NiNbTe (P3m1)

This crystal was modelled from NiSbTe (P3m1) by replacing Sb by Nb.

How was it computed?
The geometry is from rVV10 (our DFT code, 420 eV cutoff) under symmetry constraints. Single-point runs followed with the hybrid HSE06 (our DFT code) and r2SCAN+SOC (VASP).

Computing times, on virtual CPUs of a shared AMD EPYC server
Method | k-points | One run
rVV10 (our DFT code) | 10×10×7 | 19 s on 1 CPU
r2SCAN+rVV10 (our DFT code) | 10×10×7 | 18 s on 1 CPU
r2SCAN+SOC (VASP) | 10×10×7 | not given
HSE06 (our DFT code) | 8×8×6 | 44 s on 2 CPUs
RPA@r2SCAN (VASP) | n/a | not given
PBEsol+DMFT (w2dynamics) | 12×14×14 | not given
One run is the wall time to compute the 3-atom cell from scratch, at fixed geometry with those k-points, plus any analysis of its bands, orbitals and charges, which differs between methods. The RPA's time for a cell covers about twenty starts of its program, on the primitive cell and several k-meshes, which count as one run. DMFT's k-points and times are for primitive cells, which can have fewer atoms, and one run covers its bands and all the iterations of its loop.

The cell's proportions changed by 37% as it relaxed. A machine-learned potential finds that this structure, once disturbed, distorts and gains at least 114 meV per atom. The properties listed below are for a state with no moment on Ni. HSE06 tends to make a metal's bands too wide and its moments too large, so a GGA is often nearer to measurement. The density of states is a broadened average over interpolated bands, and can be 20% or more from the value at the Fermi level itself. The geometry comes from the rVV10 functional, which tends to make lattice constants too large, by up to about 3%.

Where are the atoms?
The crystal is trigonal (P3m1). Its primitive cell in POSCAR format:
NiNbTe
1.0
4.0869 0 0
-2.0435 3.5394 0
0 0 3.9928
Ni Nb Te
1 1 1
Direct
0 0 0.0535
0.3333 0.6667 0.2345
0.6667 0.3333 0.7192

What does the calculation predict?
Property | Method and value
Formation energy (eV/atom) | rVV10 gives 0.146
Volume per atom (Å³) | rVV10 gives 19.25
Bulk modulus (GPa) | rVV10 gives 95
Density of states at E_F (states/eV per atom) | rVV10 gives 0.93, HSE06 gives 0.64, r2SCAN+SOC gives 0.81
Shear modulus (GPa) | rVV10 gives 25
Debye temperature from elasticity (K) | rVV10 gives 220

It has no band gap in rVV10, and the states at the Fermi level are mainly Nb d. It has none in HSE06 either. LDA in the program Quantum ESPRESSO disagrees on the volume per atom, giving 17.44 Å³. Dynamical mean-field theory (PBEsol+DMFT in w2dynamics; U = 3 eV and J = 0.48 eV on Nb d; U = 8.5 eV and J = 0.93 eV on Ni d; a static U of 2 eV on Te p) describes the paramagnet at 600 K. Such results depend on U and J, and some true Mott insulators stay metals. The paramagnet is a Fermi liquid. It has a mass enhancement of 1.2 and no large unscreened d moment.

What is known of its stability?
At 0 K, rVV10 finds no imaginary vibration at the zone centre. In rVV10 it is unstable against its elements. The RPA's numerical error is about 5 meV per atom in a crystal with a clear gap and 15 in one without, or at times three times that, so it doesn't resolve smaller differences. Its formation energies count from magnetic elements whose own energies can be 0.1 to 0.2 eV per atom off. In RPA@r2SCAN (VASP), at the rVV10 geometry and so with some strain energy, this crystal's formation energy from the elements is 0.079 eV/atom.